Relaxed structures: Mn2Ir3Zn

In Mn2Ir3Zn, every Mn atom was replaced by V, Cr, Nb or Mo. Each began in the structure of Mn2Ir3Zn, and the atoms and the lattice relaxed within its symmetry.

Mn2Ir3Zn (P4/mmm), spin-polarized, not the ground state, relaxed in OFR2 (VASP) (doubtful):
{"group": "P4/mmm", "cell": {"a": 2.783, "c": 10.376}, "sites": [["Ir", "1c", 0.5, 0.5, 0], ["Ir", "2h", 0.5, 0.5, 0.3244], ["Mn", "2g", 0, 0, 0.1675], ["Zn", "1b", 0, 0, 0.5]]}

V2Ir3Zn (P4/mmm), relaxed in PBEsol (VASP):
{"group": "P4/mmm", "cell": {"a": 2.776, "c": 10.525}, "sites": [["Ir", "1c", 0.5, 0.5, 0], ["Ir", "2h", 0.5, 0.5, 0.3277], ["V", "2g", 0, 0, 0.1709], ["Zn", "1b", 0, 0, 0.5]]}

Mo2Ir3Zn (P4/mmm), relaxed in OFR2 (VASP):
{"group": "P4/mmm", "cell": {"a": 2.782, "c": 11.083}, "sites": [["Ir", "1c", 0.5, 0.5, 0], ["Ir", "2h", 0.5, 0.5, 0.3382], ["Mo", "2g", 0, 0, 0.1746], ["Zn", "1b", 0, 0, 0.5]]}

Mo2Ir3Zn (P4/mmm), relaxed in r2SCAN (GPAW):
{"group": "P4/mmm", "cell": {"a": 2.793, "c": 11.093}, "sites": [["Ir", "1c", 0.5, 0.5, 0], ["Ir", "2h", 0.5, 0.5, 0.3387], ["Mo", "2g", 0, 0, 0.1751], ["Zn", "1b", 0, 0, 0.5]]}

Nb2Ir3Zn (P4/mmm), held on the lattice of Mn2Ir3Zn, relaxed in PBEsol (VASP):
{"group": "P4/mmm", "cell": {"a": 2.664, "c": 10.835}, "sites": [["Ir", "1c", 0.5, 0.5, 0], ["Ir", "2h", 0.5, 0.5, 0.3473], ["Nb", "2g", 0, 0, 0.1753], ["Zn", "1b", 0, 0, 0.5]]}
